Relaxed structures: Ti2IrCo

In Ti2IrCo, every Ti atom was replaced by V, Zr or Nb. Each began in the structure of Ti2IrCo, and the atoms and the lattice relaxed within its symmetry.

Ti2IrCo (R-3m), spin-polarized, relaxed in PBEsol:
{"group": "R-3m", "cell": {"a": 4.275, "c": 10.472}, "sites": [["Co", "3a", 0, 0, 0], ["Ir", "3b", 0, 0, 0.5], ["Ti", "6c", 0, 0, 0.2499]]}

Ti2IrCo (R-3m), spin-polarized, relaxed in HSE06:
{"group": "R-3m", "cell": {"a": 4.327, "c": 10.601}, "sites": [["Co", "3a", 0, 0, 0], ["Ir", "3b", 0, 0, 0.5], ["Ti", "6c", 0, 0, 0.2498]]}

Ti2IrCo (R-3m), spin-polarized, relaxed in HSE12s:
{"group": "R-3m", "cell": {"a": 4.332, "c": 10.611}, "sites": [["Co", "3a", 0, 0, 0], ["Ir", "3b", 0, 0, 0.5], ["Ti", "6c", 0, 0, 0.2499]]}

V2IrCo (R-3m), spin-polarized, not the ground state, unstable to distortion according to a learned potential, relaxed in r2SCAN (doubtful):
{"group": "R-3m", "cell": {"a": 4.207, "c": 20.666}, "sites": [["Co", "3a", 0, 0, 0], ["Co", "3b", 0, 0, 0.5], ["Ir", "6c", 0, 0, 0.243], ["V", "6c", 0, 0, 0.1213], ["V", "6c", 0, 0, 0.371]]}

V2IrCo (R-3m), spin-polarized, not the ground state, unstable to distortion according to a learned potential, relaxed in HSE06 (doubtful):
{"group": "R-3m", "cell": {"a": 4.212, "c": 21.004}, "sites": [["Co", "3a", 0, 0, 0], ["Co", "3b", 0, 0, 0.5], ["Ir", "6c", 0, 0, 0.2597], ["V", "6c", 0, 0, 0.1288], ["V", "6c", 0, 0, 0.3784]]}

V2IrCo (R-3m), spin-polarized, not the ground state, unstable to distortion according to a learned potential, relaxed in HSE12s (doubtful):
{"group": "R-3m", "cell": {"a": 4.308, "c": 21.023}, "sites": [["Co", "3a", 0, 0, 0], ["Co", "3b", 0, 0, 0.5], ["Ir", "6c", 0, 0, 0.25], ["V", "6c", 0, 0, 0.1237], ["V", "6c", 0, 0, 0.3746]]}

Zr2IrCo (R-3m), spin-polarized, relaxed in HSE12s:
{"group": "R-3m", "cell": {"a": 4.624, "c": 11.332}, "sites": [["Co", "3a", 0, 0, 0], ["Ir", "3b", 0, 0, 0.5], ["Zr", "6c", 0, 0, 0.25]]}

Nb2IrCo (R-3m), spin-polarized, unstable to distortion according to a learned potential, relaxed in r2SCAN:
{"group": "R-3m", "cell": {"a": 4.426, "c": 22.135}, "sites": [["Co", "3a", 0, 0, 0], ["Co", "3b", 0, 0, 0.5], ["Ir", "6c", 0, 0, 0.2614], ["Nb", "6c", 0, 0, 0.1296], ["Nb", "6c", 0, 0, 0.3799]]}

Nb2IrCo (R-3m), spin-polarized, unstable to distortion according to a learned potential, relaxed in HSE12s (doubtful):
{"group": "R-3m", "cell": {"a": 4.438, "c": 22.078}, "sites": [["Co", "3a", 0, 0, 0], ["Co", "3b", 0, 0, 0.5], ["Ir", "6c", 0, 0, 0.2393], ["Nb", "6c", 0, 0, 0.1212], ["Nb", "6c", 0, 0, 0.3702]]}

Zr2IrCo (R-3m), held on the lattice of Ti2IrCo, spin-polarized, relaxed in PBEsol:
{"group": "R-3m", "cell": {"a": 4.275, "c": 10.472}, "sites": [["Co", "3a", 0, 0, 0], ["Ir", "3b", 0, 0, 0.5], ["Zr", "6c", 0, 0, 0.2499]]}

Zr2IrCo (R-3m), held on the lattice of Ti2IrCo, spin-polarized, relaxed in r2SCAN:
{"group": "R-3m", "cell": {"a": 4.319, "c": 10.58}, "sites": [["Co", "3a", 0, 0, 0], ["Ir", "3b", 0, 0, 0.5], ["Zr", "6c", 0, 0, 0.2498]]}

Zr2IrCo (R-3m), held on the lattice of Ti2IrCo, spin-polarized, relaxed in HSE06:
{"group": "R-3m", "cell": {"a": 4.327, "c": 10.602}, "sites": [["Co", "3a", 0, 0, 0], ["Ir", "3b", 0, 0, 0.5], ["Zr", "6c", 0, 0, 0.2499]]}

Zr2IrCo (R-3m), held on the lattice of Ti2IrCo, spin-polarized, relaxed in HSE12s:
{"group": "R-3m", "cell": {"a": 4.332, "c": 10.612}, "sites": [["Co", "3a", 0, 0, 0], ["Ir", "3b", 0, 0, 0.5], ["Zr", "6c", 0, 0, 0.2499]]}
